Relaxed structures: NiCu

In NiCu, every Ni atom was replaced by Al or Co. Each began in the structure of NiCu, and the atoms and the lattice relaxed within its symmetry.

AlCu (P4/nmm), relaxed in PBE (VASP):
{"group": "P4/nmm", "origin": 2, "cell": {"a": 2.869, "c": 6.759}, "sites": [["Al", "2c", 0.25, 0.25, 0.1515], ["Cu", "2c", 0.25, 0.25, 0.6149]]}

CoCu (P4/nmm), spin-polarized, relaxed in PBE (VASP):
{"group": "P4/nmm", "origin": 2, "cell": {"a": 2.551, "c": 7.054}, "sites": [["Co", "2c", 0.25, 0.25, 0.1119], ["Cu", "2c", 0.25, 0.25, 0.6295]]}

AlCu (P4/nmm), held on the lattice of NiCu, relaxed in PBE (VASP):
{"group": "P4/nmm", "origin": 2, "cell": {"a": 2.525, "c": 7.152}, "sites": [["Al", "2c", 0.25, 0.25, 0.1405], ["Cu", "2c", 0.25, 0.25, 0.6205]]}
